Computed properties of Sc2MoGa3 (R-3m)

Sc2MoGa3 was derived from Sc2MoAl3 (R-3m) by replacing Al by Ga.

The geometry is from r2SCAN (our DFT code, 500 eV cutoff) under symmetry constraints. Values from the hybrid HSE06 (our DFT code), PBEsol (our DFT code) and the machine-learned potential PET-OMAD-S follow a separate relaxation.

Computing times, on virtual CPUs of a shared AMD EPYC server
Method | k-points | One run
r2SCAN (our DFT code) | 9×9×9 | 39 s on 1 CPU
PBEsol (our DFT code) | 9×9×9 | 33 s on 1 CPU
SCAN (VASP) | 9×9×9 | not given
r2SCAN-L (VASP) | 9×9×9 | not given
HSE06 (our DFT code) | 7×7×7 | 37 s on 4 CPUs
PET-OMAD-S | n/a | under 1 s on 1 CPU
PBEsol+DMFT (w2dynamics) | 8×8×8 | not given
One run is the wall time to compute the 6-atom cell from scratch, at fixed geometry with those k-points, plus any analysis of its bands, orbitals and charges, which differs between methods. DMFT's k-points and times are for primitive cells, which can have fewer atoms, and one run covers its bands and all the iterations of its loop.

HSE06 tends to make a metal's bands too wide and its moments too large, so a GGA is often nearer to measurement. The density of states is a broadened average over interpolated bands, and can be 20% or more from the value at the Fermi level itself.

data_Sc2MoGa3
_symmetry_space_group_name_H-M 'R-3m'
_symmetry_Int_Tables_number 166
_cell_length_a 5.308
_cell_length_b 5.308
_cell_length_c 12.918
_cell_angle_alpha 90
_cell_angle_beta 90
_cell_angle_gamma 120
loop_
_atom_site_label
_atom_site_fract_x
_atom_site_fract_y
_atom_site_fract_z
Ga1 0 0.5 0.5
Sc1 0 0 0.3693
Mo1 0 0 0

Property | r2SCAN | HSE06 | PBEsol | PET-OMAD-S
Formation energy (eV/atom) | −0.520 | −0.527 | −0.501 | −0.504
Volume per atom (Å³) | 17.51 | 17.58 | 17.17 | 17.11
Bulk modulus (GPa) | n/a | 118 | 117 | 105
Density of states within 0.4 eV of E_F (states/eV per atom) | 0.62 | 0.49 | 0.69 | n/a
Shear modulus (GPa) | n/a | 72 | 67 | 57
Debye temperature from elasticity (K) | n/a | 431 | 415 | 384

It has no band gap in r2SCAN, and the states at the Fermi level are mainly Sc d and Mo d. It has none in HSE06 either. Dynamical mean-field theory (PBEsol+DMFT in w2dynamics; U = 3.2 eV and J = 0.53 eV on Mo d) describes the paramagnet at 600 K. Such results depend on U and J. The paramagnet is a Fermi liquid. It has a mass enhancement of 1.1 and no large unscreened d moment.

At 0 K, r2SCAN finds no imaginary vibration at the zone centre.